TiSiO4 (Cmmm)

This crystal was built from GeSiO4 (Cmmm; itself made from SiO2 by substitution) by replacing Ge by Ti.

Method
We optimised the atoms and lattice with plane-wave PBEsol in our DFT code, keeping the symmetry. We then ran G0W0@LDA (ABINIT) on the result. For comparison we relaxed it with PW91+U (VASP; U = 4.2 eV on Ti d) and the machine-learned potential MACE-MPA-0.

Computing times, on virtual CPUs of a shared Intel Xeon (Granite Rapids) server
Method | k-points | One run
PBEsol (our DFT code) | 6×6×9 | 12 s on 1 CPU
PW91+U (VASP) | 6×6×9 | not given
TPSS (VASP) | 6×6×9 | not given
PBE0 (VASP) | 3×3×5 | not given
G0W0@LDA (ABINIT) | 3×3×4 | not given
MACE-MPA-0 | n/a | under 1 s on 1 CPU
One run is the wall time to compute the 6-atom cell from scratch, at fixed geometry with those k-points, plus any analysis of its bands, orbitals and charges, which differs between methods.

The G0W0@LDA gap is rough, as its k-mesh is coarse. A static permittivity above about 25 can be sensitive to the pseudopotential for Ti. Programs then differ by 10 to 40%, and two that agree can share an error.

Structure
The crystal is orthorhombic (Cmmm). Its primitive cell in POSCAR format:
TiSiO4
1.0
3.1181 -3.1462 0
3.1181 3.1462 0
0 0 2.782
O Si Ti
4 1 1
Direct
0.3167 0.6833 0
0.21 0.21 0.5
0.6833 0.3167 0
0.79 0.79 0.5
0.5 0.5 0.5
0 0 0

Ti has 6 O at 1.91 to 1.99 Å; Si has 6 O at 1.81 Å.

Stability
At 0 K, PBEsol finds no imaginary vibration at the zone centre.

Properties
Band gap (eV): PBEsol gives 1.08, G0W0@LDA gives 2.88, PW91+U gives 1.46
Formation energy (eV/atom): PBEsol gives −2.898, MACE-MPA-0 gives −2.942
Volume per atom (Å³): PBEsol gives 9.10, PW91+U gives 9.48, MACE-MPA-0 gives 9.26
Mean static permittivity: PW91+U gives 24.3
Bulk modulus (GPa): PBEsol gives 256, PW91+U gives 239, MACE-MPA-0 gives 249
Harmonic-mean electron mass (m_e): PBEsol gives 0.819, PW91+U gives 0.886
Harmonic-mean hole mass (m_e): PBEsol gives 1.77, PW91+U gives 1.71

In PBEsol the gap is direct; the valence edge is mainly O p; the conduction edge is mainly Ti d.